Crystal record: Ge3Sn6C (R3m)

This crystal was derived from Ge3Si6C (R3m; itself made from Si by substitution) by replacing Si by Sn.

How was it computed?
The DFT code relaxed the cell in r2SCAN, with the DFT code's soft PAW datasets, plane waves to 500 eV, Gaussian smearing of 0.1 eV. A copy was also relaxed with the machine-learned potential PET-OMAD-S.

Computing times, on virtual CPUs of a shared AMD EPYC server
Method | k-points | One run
r2SCAN | 8×8×8 | 3.2 min on 1 CPU
r2SCAN+SOC | 8×8×8 | 2.2 min on 4 CPUs
HSE06 | 8×8×8 | 88 s on 16 CPUs
PET-OMAD-S | n/a | under 1 s on 1 CPU
One run is the wall time to compute the 10-atom cell from scratch, at fixed geometry with those k-points, plus any analysis of its bands, orbitals and charges, which differs between methods.

The formation energy's elemental references include diamond-cubic C. The density of states is a broadened average over interpolated bands, and can be 20% or more from the value at the Fermi level itself.

Where are the atoms?
The crystal is trigonal (R3m). Its primitive cell in extended XYZ format, in Å:
10
Lattice="4.2473 0 0 -2.1237 -3.6783 0 0 2.4522 -17.593" pbc="T T T"
C 0 0 -5.34
Sn 0 0 -3.154
Sn 2.124 -1.226 -1.885
Sn 0 -2.452 -5.899
Sn 0 -2.452 -8.764
Sn 0 0 -13.078
Sn 2.124 1.226 -16.661
Ge 2.124 -1.226 -9.698
Ge 2.124 -1.226 -12.156
Ge 0 0 -15.729

What is known of its stability?
At 0 K, r2SCAN finds no imaginary vibration at the zone centre. In r2SCAN it is unstable against its elements.

What does the calculation predict?
Property | r2SCAN | PET-OMAD-S
Formation energy (eV/atom) | 0.355 | 0.339
Volume per atom (Å³) | 27.49 | 26.97
Bulk modulus (GPa) | n/a | 53
Density of states at E_F (states/eV per atom) | 0.13 | n/a
Highest phonon at Γ (cm⁻¹) | 532 | 514

It has no band gap in r2SCAN. It has none in HSE06 either.